Relaxed structures: Sr2ScO3Cl

A uniaxial stress strained Sr2ScO3Cl along [110]. Positive strain is tensile. The atoms and the rest of the lattice relaxed, so that the only stress is the imposed one.

Sr2ScO3Cl (P4/nmm), relaxed in r2SCAN:
{"group": "P4/nmm", "origin": 2, "cell": {"a": 4.08, "c": 14.122}, "sites": [["Cl", "2c", 0.25, 0.25, 0.4247], ["O", "2c", 0.25, 0.25, 0.074], ["O", "4f", 0.25, 0.75, 0.2366], ["Sc", "2c", 0.25, 0.25, 0.2137], ["Sr", "2c", 0.25, 0.25, 0.6527], ["Sr", "2c", 0.25, 0.25, 0.9042]]}

Sr2ScO3Cl (P4/nmm), relaxed in PBEsol:
{"group": "P4/nmm", "origin": 2, "cell": {"a": 4.054, "c": 13.965}, "sites": [["Cl", "2c", 0.25, 0.25, 0.4255], ["O", "2c", 0.25, 0.25, 0.0739], ["O", "4f", 0.25, 0.75, 0.2379], ["Sc", "2c", 0.25, 0.25, 0.2148], ["Sr", "2c", 0.25, 0.25, 0.6515], ["Sr", "2c", 0.25, 0.25, 0.9038]]}

Sr2ScO3Cl (P4/nmm), -3% uniaxial strain along [110], relaxed in r2SCAN:
{"group": "Cmme", "cell": {"a": 5.597, "b": 5.797, "c": 14.284}, "sites": [["Cl", "4g", 0, 0.25, 0.4246], ["O", "4g", 0, 0.25, 0.0739], ["O", "8l", 0.25, 0, 0.2366], ["Sc", "4g", 0, 0.25, 0.2127], ["Sr", "4g", 0, 0.25, 0.6531], ["Sr", "4g", 0, 0.25, 0.9051]]}

Sr2ScO3Cl (P4/nmm), -3% uniaxial strain along [110], relaxed in PBEsol:
{"group": "Cmme", "cell": {"a": 5.562, "b": 5.764, "c": 14.119}, "sites": [["Cl", "4g", 0, 0.25, 0.4255], ["O", "4g", 0, 0.25, 0.0738], ["O", "8l", 0.25, 0, 0.238], ["Sc", "4g", 0, 0.25, 0.2138], ["Sr", "4g", 0, 0.25, 0.6517], ["Sr", "4g", 0, 0.25, 0.9047]]}

Sr2ScO3Cl (P4/nmm), -1.5% uniaxial strain along [110], relaxed in r2SCAN:
{"group": "Cmme", "cell": {"a": 5.683, "b": 5.783, "c": 14.197}, "sites": [["Cl", "4g", 0, 0.25, 0.4247], ["O", "4g", 0, 0.25, 0.074], ["O", "8l", 0.25, 0, 0.2366], ["Sc", "4g", 0, 0.25, 0.2132], ["Sr", "4g", 0, 0.25, 0.6528], ["Sr", "4g", 0, 0.25, 0.9046]]}

Sr2ScO3Cl (P4/nmm), -1.5% uniaxial strain along [110], relaxed in PBEsol:
{"group": "Cmme", "cell": {"a": 5.648, "b": 5.749, "c": 14.037}, "sites": [["Cl", "4g", 0, 0.25, 0.4255], ["O", "4g", 0, 0.25, 0.0739], ["O", "8l", 0.25, 0, 0.238], ["Sc", "4g", 0, 0.25, 0.2143], ["Sr", "4g", 0, 0.25, 0.6516], ["Sr", "4g", 0, 0.25, 0.9042]]}

Sr2ScO3Cl (P4/nmm), +1.5% uniaxial strain along [110], relaxed in r2SCAN:
{"group": "Cmme", "cell": {"a": 5.757, "b": 5.856, "c": 14.053}, "sites": [["Cl", "4g", 0, 0.25, 0.5752], ["O", "4g", 0, 0.25, 0.9259], ["O", "8l", 0.25, 0, 0.2365], ["Sc", "4g", 0, 0.25, 0.7859], ["Sr", "4g", 0, 0.25, 0.0962], ["Sr", "4g", 0, 0.25, 0.3474]]}

Sr2ScO3Cl (P4/nmm), +1.5% uniaxial strain along [110], relaxed in PBEsol:
{"group": "Cmme", "cell": {"a": 5.72, "b": 5.82, "c": 13.899}, "sites": [["Cl", "4g", 0, 0.25, 0.5744], ["O", "4g", 0, 0.25, 0.926], ["O", "8l", 0.25, 0, 0.2378], ["Sc", "4g", 0, 0.25, 0.7848], ["Sr", "4g", 0, 0.25, 0.0966], ["Sr", "4g", 0, 0.25, 0.3485]]}

Sr2ScO3Cl (P4/nmm), +3% uniaxial strain along [110], relaxed in r2SCAN:
{"group": "Cmme", "cell": {"a": 5.745, "b": 5.943, "c": 13.989}, "sites": [["Cl", "4g", 0, 0.25, 0.5751], ["O", "4g", 0, 0.25, 0.9258], ["O", "8l", 0.25, 0, 0.2364], ["Sc", "4g", 0, 0.25, 0.7855], ["Sr", "4g", 0, 0.25, 0.0966], ["Sr", "4g", 0, 0.25, 0.3474]]}

Sr2ScO3Cl (P4/nmm), +3% uniaxial strain along [110], relaxed in PBEsol:
{"group": "Cmme", "cell": {"a": 5.707, "b": 5.906, "c": 13.838}, "sites": [["Cl", "4g", 0, 0.25, 0.5743], ["O", "4g", 0, 0.25, 0.926], ["O", "8l", 0.25, 0, 0.2376], ["Sc", "4g", 0, 0.25, 0.7845], ["Sr", "4g", 0, 0.25, 0.097], ["Sr", "4g", 0, 0.25, 0.3484]]}

Sr2ScO3Cl (P4/nmm), +3% uniaxial strain along [110], other dimensions held, relaxed in r2SCAN:
{"group": "Cmme", "cell": {"a": 5.77, "b": 5.943, "c": 14.123}, "sites": [["Cl", "4g", 0, 0.25, 0.5767], ["O", "4g", 0, 0.25, 0.926], ["O", "8l", 0.25, 0, 0.2351], ["Sc", "4g", 0, 0.25, 0.7868], ["Sr", "4g", 0, 0.25, 0.0959], ["Sr", "4g", 0, 0.25, 0.3455]]}

Sr2ScO3Cl (P4/nmm), +3% uniaxial strain along [110], other dimensions held, relaxed in PBEsol:
{"group": "Cmme", "cell": {"a": 5.734, "b": 5.906, "c": 13.965}, "sites": [["Cl", "4g", 0, 0.25, 0.5758], ["O", "4g", 0, 0.25, 0.9261], ["O", "8l", 0.25, 0, 0.2364], ["Sc", "4g", 0, 0.25, 0.7857], ["Sr", "4g", 0, 0.25, 0.0964], ["Sr", "4g", 0, 0.25, 0.3467]]}
